Al5As2Sb3 (Imm2)

Al5As2Sb3 was modelled from In5As2Sb3 (Imm2; itself made from InSb by substitution) by replacing In by Al.

How was it computed?
We optimised the atoms and lattice with plane-wave r2SCAN in our DFT code, keeping the symmetry. We then ran the hybrid HSE06 (VASP) on the result.

Computing times, on virtual CPUs of a shared AMD EPYC server
Method | k-points | One run
r2SCAN (our DFT code) | 7×7×7 | 2.5 min on 1 CPU
MVS (VASP) | 7×7×7 | not given
r2SCAN0 (VASP) | 4×4×4 | not given
HSE06 (VASP) | 4×4×4 | not given
One run is the wall time to compute the 10-atom cell from scratch, at fixed geometry with those k-points, plus any analysis of its bands, orbitals and charges, which differs between methods.

Spin-orbit coupling is left out of the properties listed below, though the crystal holds Sb. For the thermal conductivity, force constants were fitted to randomly displaced supercells, with k-meshes of their own, for the phonons' Boltzmann equation with three-phonon, four-phonon and isotope scattering. The crystal is perfect, ordered and at its 0 K volume, and conduction and scattering by electrons are left out. With r2SCAN or PBEsol, half of about 90 measured crystals came within a fifth and nine in ten within a factor of 2, not counting the softest and most anharmonic, for which no value is given. A random alloy can conduct several times less than an ordered one, and tens of times less if its masses differ widely. A learned potential lacks long-range dipole forces, and is typically 10 to 25% from DFT.

Where are the atoms?
Orthorhombic, Imm2 (No. 44), with a = 4.226 Å, b = 21.120 Å, c = 5.976 Å
As 4d (0, 0.4032, 0.252)
Al 4d (0, 0.1001, 0.979), 4d (0, 0.3076, 0.013), 2b (0, 1/2, 0.016)
Sb 4d (0, 0.2000, 0.249), 2a (0, 0, 0.249)

What is known of its stability?
At 0 K, r2SCAN finds no imaginary vibration at the zone centre.

What does the calculation predict?
Property | r2SCAN | HSE06
Band gap (eV) | 1.28 | 1.58
Formation energy (eV/atom) | −0.390 | n/a
Volume per atom (Å³) | 26.66 | n/a
Mean lattice thermal conductivity at 300 K (W/(m K)) | 38.7 | n/a

In r2SCAN the valence edge is mainly Sb p. r2SCAN0 typically makes a semiconductor's gap 0.7 eV too wide. The hybrid r2SCAN0 in the program VASP disagrees on the band gap, giving 2.39 eV. The machine-learned potential PET-OMAD-S disagrees on the formation energy, giving −0.226 eV/atom.